Relaxed structures: Bi2SeO5

A uniaxial stress strained Bi2SeO5 along [001]. Positive strain is tensile. The atoms and the rest of the lattice relaxed, so that the only stress is the imposed one.

Bi2SeO5 (Aem2), relaxed in r2SCAN+D3(BJ)-ATM:
{"group": "Aem2", "cell": {"a": 11.385, "b": 16.297, "c": 5.486}, "sites": [["Bi", "4c", 0.1194, 0.25, 0.9986], ["Bi", "4c", 0.3775, 0.25, 0.4653], ["Bi", "8d", 0.1105, 0.085, 0.461], ["O", "4a", 0, 0, 0.2475], ["O", "4c", 0.2041, 0.25, 0.3592], ["O", "8d", 0.0117, 0.1621, 0.1906], ["O", "8d", 0.2311, 0.0549, 0.0795], ["O", "8d", 0.3014, 0.1563, 0.7499], ["O", "8d", 0.421, 0.1466, 0.1692], ["Se", "8d", 0.3591, 0.086, 0.9516]]}

Bi2SeO5 (Aem2), -0.8% uniaxial strain along [001], relaxed in r2SCAN+D3(BJ):
{"group": "Aem2", "cell": {"a": 11.386, "b": 16.308, "c": 5.436}, "sites": [["Bi", "4c", 0.1195, 0.25, 0.9944], ["Bi", "4c", 0.3782, 0.25, 0.4651], ["Bi", "8d", 0.1109, 0.085, 0.4615], ["O", "4a", 0, 0, 0.2475], ["O", "4c", 0.2051, 0.25, 0.3577], ["O", "8d", 0.0124, 0.1622, 0.1898], ["O", "8d", 0.2315, 0.0541, 0.0793], ["O", "8d", 0.3019, 0.1567, 0.751], ["O", "8d", 0.4218, 0.1451, 0.1721], ["Se", "8d", 0.3597, 0.0854, 0.951]]}

Bi2SeO5 (Aem2), -0.8% uniaxial strain along [001], relaxed in rVV10:
{"group": "Aem2", "cell": {"a": 11.442, "b": 16.582, "c": 5.525}, "sites": [["Bi", "4c", 0.1173, 0.25, 0.9805], ["Bi", "4c", 0.3767, 0.25, 0.4661], ["Bi", "8d", 0.113, 0.085, 0.4574], ["O", "4a", 0, 0, 0.2379], ["O", "4c", 0.2025, 0.25, 0.3544], ["O", "8d", 0.0095, 0.1626, 0.1884], ["O", "8d", 0.2435, 0.0475, 0.0962], ["O", "8d", 0.294, 0.1557, 0.7572], ["O", "8d", 0.4295, 0.1483, 0.1681], ["Se", "8d", 0.3648, 0.086, 0.9504]]}

Bi2SeO5 (Aem2), +0.8% uniaxial strain along [001], relaxed in r2SCAN+D3(BJ):
{"group": "Aem2", "cell": {"a": 11.329, "b": 16.234, "c": 5.524}, "sites": [["Bi", "4c", 0.1195, 0.25, 0.0015], ["Bi", "4c", 0.3781, 0.25, 0.466], ["Bi", "8d", 0.1107, 0.0851, 0.4613], ["O", "4a", 0, 0, 0.2474], ["O", "4c", 0.2037, 0.25, 0.361], ["O", "8d", 0.0107, 0.1623, 0.1923], ["O", "8d", 0.2307, 0.0553, 0.0784], ["O", "8d", 0.3022, 0.156, 0.7488], ["O", "8d", 0.4214, 0.1471, 0.167], ["Se", "8d", 0.3596, 0.0859, 0.9513]]}

Bi2SeO5 (Aem2), +0.8% uniaxial strain along [001], relaxed in rVV10:
{"group": "Aem2", "cell": {"a": 11.38, "b": 16.505, "c": 5.614}, "sites": [["Bi", "4c", 0.1172, 0.25, 0.9857], ["Bi", "4c", 0.3769, 0.25, 0.4666], ["Bi", "8d", 0.113, 0.0851, 0.4569], ["O", "4a", 0, 0, 0.2382], ["O", "4c", 0.2017, 0.25, 0.3557], ["O", "8d", 0.008, 0.1626, 0.1901], ["O", "8d", 0.2425, 0.0483, 0.0944], ["O", "8d", 0.2945, 0.1557, 0.7569], ["O", "8d", 0.4294, 0.1494, 0.165], ["Se", "8d", 0.3649, 0.0864, 0.9508]]}

Bi2SeO5 (Aem2), +1.6% uniaxial strain along [001], relaxed in r2SCAN+D3(BJ):
{"group": "Aem2", "cell": {"a": 11.302, "b": 16.199, "c": 5.568}, "sites": [["Bi", "4c", 0.1196, 0.25, 0.0051], ["Bi", "4c", 0.3781, 0.25, 0.4666], ["Bi", "8d", 0.1106, 0.0852, 0.4612], ["O", "4a", 0, 0, 0.2476], ["O", "4c", 0.2031, 0.25, 0.3626], ["O", "8d", 0.01, 0.1623, 0.1932], ["O", "8d", 0.2302, 0.056, 0.0777], ["O", "8d", 0.3025, 0.1557, 0.7478], ["O", "8d", 0.4212, 0.1481, 0.1647], ["Se", "8d", 0.3596, 0.0862, 0.9515]]}

Bi2SeO5 (Aem2), +1.6% uniaxial strain along [001], relaxed in rVV10:
{"group": "Aem2", "cell": {"a": 11.349, "b": 16.469, "c": 5.658}, "sites": [["Bi", "4c", 0.1172, 0.25, 0.9886], ["Bi", "4c", 0.377, 0.25, 0.467], ["Bi", "8d", 0.1129, 0.0851, 0.4567], ["O", "4a", 0, 0, 0.2386], ["O", "4c", 0.2014, 0.25, 0.3564], ["O", "8d", 0.0074, 0.1626, 0.1907], ["O", "8d", 0.2419, 0.0489, 0.0934], ["O", "8d", 0.2948, 0.1557, 0.7566], ["O", "8d", 0.4294, 0.1499, 0.1634], ["Se", "8d", 0.3649, 0.0866, 0.951]]}

Bi2SeO5 (Aem2), +1.6% uniaxial strain along [001], relaxed in r2SCAN+D3(BJ)-ATM:
{"group": "Aem2", "cell": {"a": 11.329, "b": 16.225, "c": 5.573}, "sites": [["Bi", "4c", 0.1196, 0.25, 0.0056], ["Bi", "4c", 0.3774, 0.25, 0.4664], ["Bi", "8d", 0.1102, 0.0852, 0.4607], ["O", "4a", 0, 0, 0.2477], ["O", "4c", 0.2028, 0.25, 0.3624], ["O", "8d", 0.0102, 0.1621, 0.1927], ["O", "8d", 0.2301, 0.0562, 0.0782], ["O", "8d", 0.302, 0.1558, 0.7479], ["O", "8d", 0.4205, 0.1486, 0.1645], ["Se", "8d", 0.3591, 0.0866, 0.9519]]}

Bi2SeO5 (Aem2), +1.6% uniaxial strain along [001], other dimensions held, relaxed in r2SCAN+D3(BJ):
{"group": "Aem2", "cell": {"a": 11.358, "b": 16.269, "c": 5.568}, "sites": [["Bi", "4c", 0.1194, 0.25, 0.0056], ["Bi", "4c", 0.3769, 0.25, 0.4661], ["Bi", "8d", 0.1099, 0.0851, 0.4604], ["O", "4a", 0, 0, 0.2479], ["O", "4c", 0.2026, 0.25, 0.3619], ["O", "8d", 0.0106, 0.162, 0.192], ["O", "8d", 0.2301, 0.0563, 0.0787], ["O", "8d", 0.3014, 0.1559, 0.7481], ["O", "8d", 0.4199, 0.1488, 0.1649], ["Se", "8d", 0.3586, 0.0869, 0.9522]]}

Bi2SeO5 (Aem2), +1.6% uniaxial strain along [001], other dimensions held, relaxed in rVV10:
{"group": "Aem2", "cell": {"a": 11.412, "b": 16.542, "c": 5.658}, "sites": [["Bi", "4c", 0.1171, 0.25, 0.989], ["Bi", "4c", 0.376, 0.25, 0.466], ["Bi", "8d", 0.1122, 0.0851, 0.4561], ["O", "4a", 0, 0, 0.2392], ["O", "4c", 0.2011, 0.25, 0.3552], ["O", "8d", 0.0081, 0.1624, 0.1895], ["O", "8d", 0.2415, 0.0494, 0.0941], ["O", "8d", 0.2938, 0.156, 0.757], ["O", "8d", 0.4281, 0.1505, 0.1639], ["Se", "8d", 0.3637, 0.0874, 0.9518]]}
